Computed properties of SrGeS3 (R32)

This crystal was built from PbGeO3 (R32; itself made from Al2O3 by substitution) by replacing Pb by Sr, then replacing O by S.

The DFT code relaxed the cell in PBE, with the DFT code's soft PAW datasets, plane waves to 420 eV, Gaussian smearing of 0.1 eV. A copy was also relaxed with the machine-learned potential MACE-MPA-0 and r2SCAN.

Computing times, on virtual CPUs of a shared Intel Xeon (Granite Rapids) server
Method | k-points | One run
PBE | 6×6×6 | 29 s on 1 CPU
r2SCAN | 6×6×6 | 72 s on 1 CPU
MACE-MPA-0 | n/a | under 1 s on 1 CPU
One run is the wall time to compute the 10-atom cell from scratch, at fixed geometry with those k-points, plus any analysis of its bands, orbitals and charges, which differs between methods.

A machine-learned potential finds that this structure, once disturbed, distorts and gains at least 234 meV per atom. The density of states is a broadened average over interpolated bands, and can be 20% or more from the value at the Fermi level itself. The orbitals' densities at the program's own Fermi level add up to more than the PBE density of states. Two such values in three are over 10% too low, and some by half. The formation energy's elemental references include the S8 molecule.

The crystal is trigonal, R32 (No. 155, hexagonal axes), with a = 7.029 Å, c = 17.093 Å. Its sites are S 9d (0, 0.7448, 0), 9e (0, 0.3503, 1/2); Ge 6c (0, 0, 0.0964); Sr 6c (0, 0, 0.3903).

At 0 K, MACE-MPA-0 finds it unstable, with imaginary vibration in a supercell of 80 atoms (down to 33i cm⁻¹).

Band gap (eV): PBE gives 0.00, r2SCAN gives 0.22
Formation energy (eV/atom): PBE gives −0.754, MACE-MPA-0 gives −0.745, r2SCAN gives −0.896
Volume per atom (Å³): PBE gives 24.38, MACE-MPA-0 gives 24.15, r2SCAN gives 23.86
Bulk modulus (GPa): MACE-MPA-0 gives 52
Density of states at E_F (states/eV per atom): PBE gives 0.06

It has no band gap in PBE, and the states at the Fermi level are mainly S p.